Magnetic moments of CrS2O6 (P21/c)

The starting structure is that of MnSe2O6 (P21/c), with Mn replaced by Cr, and Se replaced by S.

Method
VASP relaxed the atoms and the lattice in PBE+U, with PBE PAW potentials (O, S, Cr_pv), a 520 eV cutoff, Gaussian smearing of 0.05 eV, U = 3.7 eV on Cr d and 6×3×3 k-points along the computed cell's own vectors. r2SCAN was run once at that geometry, with no U, from the same starting spins. Its potential for Cr has the 3p shell in the core. The spins are collinear and spin–orbit coupling is left out, so no moment has an orbital part. An atom's moment is the part within a sphere round it, so the atoms' moments needn't add up to the cell's. In a test, such moments on V to Ni lay typically 0.2 to 0.4 μB from measured ordered moments. In a test, a search of spin orders like the one below ended with antiparallel spins for three in four known antiferromagnets, and with parallel ones for seven in eight ferromagnets.

Computing times, on virtual CPUs of a shared server
Method | k-points | Work | Runs | Total CPU time
PBE+U (VASP) | 6×3×3 | 1 cell of 18 atoms, relaxed | 9 | 3.1 h
r2SCAN (VASP) | 6×3×3 | 1 cell of 18 atoms, fixed geometry | 1 | 54 min
A total includes any relaxation, mostly from another method's geometry, and further runs for band edges, spin states, other properties or references, whose cells and meshes can differ.

In a metal, r2SCAN tends to overstate moments. The PBE+U formation energy is against the pure elements, each relaxed by the same method but with no U on Cr. It includes the fitted corrections of Wang et al. (2021) that the Materials Project uses: −0.687 eV for each O and −1.999 eV for each Cr. In a test on known compounds, such values lay typically 0.05 eV per atom from measured enthalpies, and over 0.18 in one case of ten. It doesn't show whether the crystal is stable against other compounds.

Structure
The crystal is monoclinic (P21/c). Its 18-atom cell in JSON:
{"lattice_angstrom": [[5.1097, 0.0, -0.0467], [0.0, 6.9038, 0.0], [-5.0465, 0.0, 7.5206]], "species": ["O", "O", "O", "O", "O", "O", "O", "O", "O", "O", "O", "O", "S", "S", "S", "S", "Cr", "Cr"], "fractional": [[0.8017, 0.4074, 0.249], [0.1983, 0.9074, 0.251], [0.1983, 0.5926, 0.751], [0.8017, 0.0926, 0.749], [0.3161, 0.2176, 0.0908], [0.6839, 0.7176, 0.4092], [0.7137, 0.3244, 0.523], [0.2863, 0.8244, 0.977], [0.2863, 0.6756, 0.477], [0.7137, 0.1756, 0.023], [0.3161, 0.2824, 0.5908], [0.6839, 0.7824, 0.9092], [0.3268, 0.7957, 0.8233], [0.6732, 0.2957, 0.6767], [0.3268, 0.7043, 0.3233], [0.6732, 0.2043, 0.1767], [0.0, 0.5, 0.5], [0.0, 0.0, 0.0]]}

Spin moments in μB, in the same order of atoms:
PBE+U: −0.10 −0.10 −0.10 −0.10 −0.11 −0.11 −0.09 −0.09 −0.09 −0.09 −0.11 −0.11 −0.08 −0.08 −0.08 −0.08 2.88 2.88
r2SCAN: −0.09 −0.09 −0.09 −0.09 −0.10 −0.10 −0.08 −0.08 −0.08 −0.08 −0.10 −0.10 −0.07 −0.07 −0.07 −0.07 2.76 2.76

Results
Property | Method and value
Net spin moment of the 18-atom cell | PBE+U gives 4.00 μB, r2SCAN gives 4.01 μB
Formation energy | PBE+U gives −1.733 eV/atom
Volume | PBE+U gives 14.65 Å³ per atom

In PBE+U the state given has parallel spins, and no gap or one of under 0.1 eV. Its spins started with sizes of 4 μB on Cr. The crystal was first relaxed from a start with parallel spins, and one other pattern of signs was then tried at that geometry. The first state is the one given. The other had antiparallel spins that cancel, and lay 93 meV per atom of Cr above it. An order that wasn't tried may lie lower. The relaxation kept the symmetry of the atoms and their starting spins. Any distortions of under 0.02 Å were then averaged out.